Monoclinic In2V2O7 from first principles

The starting structure is a calculated one from the Alexandria database (agm002304245).

Method
Our DFT code relaxed the cell in PBEsol, with our DFT code's soft PAW datasets, plane waves to 420 eV, Gaussian smearing of 0.02 eV. That geometry also served for the hybrid HSE06 (our DFT code). A copy was also relaxed with the machine-learned potential PET-OMat-S.

Computing times, on virtual CPUs of a shared Intel Xeon server
Method | k-points | One run
PBEsol (our DFT code) | 5×5×5 | 77 s on 2 CPUs
r2SCAN (our DFT code) | 5×5×5 | 76 s on 2 CPUs
HSE06 (our DFT code) | 3×3×3 | 4.5 min on 1 CPU
HSE06 (VASP) | 3×3×3 | not given
PET-OMat-S | n/a | under 1 s on 1 CPU
PBEsol+DMFT (w2dynamics) | 8×6×6 | not given
One run is the wall time to compute the 11-atom cell from scratch, at fixed geometry with those k-points, plus any analysis of its bands, orbitals and charges, which differs between methods. DMFT's k-points and times are for primitive cells, which can have fewer atoms, and one run covers its bands and all the iterations of its loop.

Bulk In2V2O7 was computed with parallel spins. At its relaxed geometry under PBEsol, one antiparallel start ends within 15 meV per magnetic atom, so the true order is left open.

Properties
Property | Method and value
Band gap (eV) | PBEsol gives 0.14, HSE06 gives 0.91
Formation energy (eV/atom) | PBEsol gives −2.053
Spin moment per atom (μB) | PBEsol gives 0.18, HSE06 gives 0.18
Volume per atom (Å³) | PBEsol gives 13.29, PET-OMat-S gives 13.99
Bulk modulus (GPa) | PBEsol gives 141, PET-OMat-S gives 119

The PBEsol gap is so narrow that the bands may be crossed or inverted. Dynamical mean-field theory (PBEsol+DMFT in w2dynamics; U = 5.8 eV and J = 0.64 eV on V d; a static U of 8 eV on O p) describes the paramagnet at 600 K. Such results depend on U and J, and some true Mott insulators stay metals. The paramagnet is a metal whose quasiparticles are damped, so its mass enhancement is rough. It has a mass enhancement of 2.5 and unscreened d moments of up to 0.8 μB.

Stability
At 0 K, PBEsol finds no imaginary vibration at the zone centre.

Structure
The crystal is monoclinic (C2/m). Its primitive cell in extended XYZ format, in Å:
11
Lattice="3.1595 -4.5745 -0.0022 3.1595 4.5745 -0.0022 -0.8877 0 5.0579" pbc="T T T"
O -0.444 0 2.529
O 2.064 0 3.654
O 3.367 0 1.399
O 1.263 1.517 1.051
O 4.169 -1.517 4.002
O 4.169 1.517 4.002
O 1.263 -1.517 1.051
V 1.229 0 2.011
V 4.202 0 3.042
In 3.16 -1.71 -0.002
In 3.16 1.71 -0.002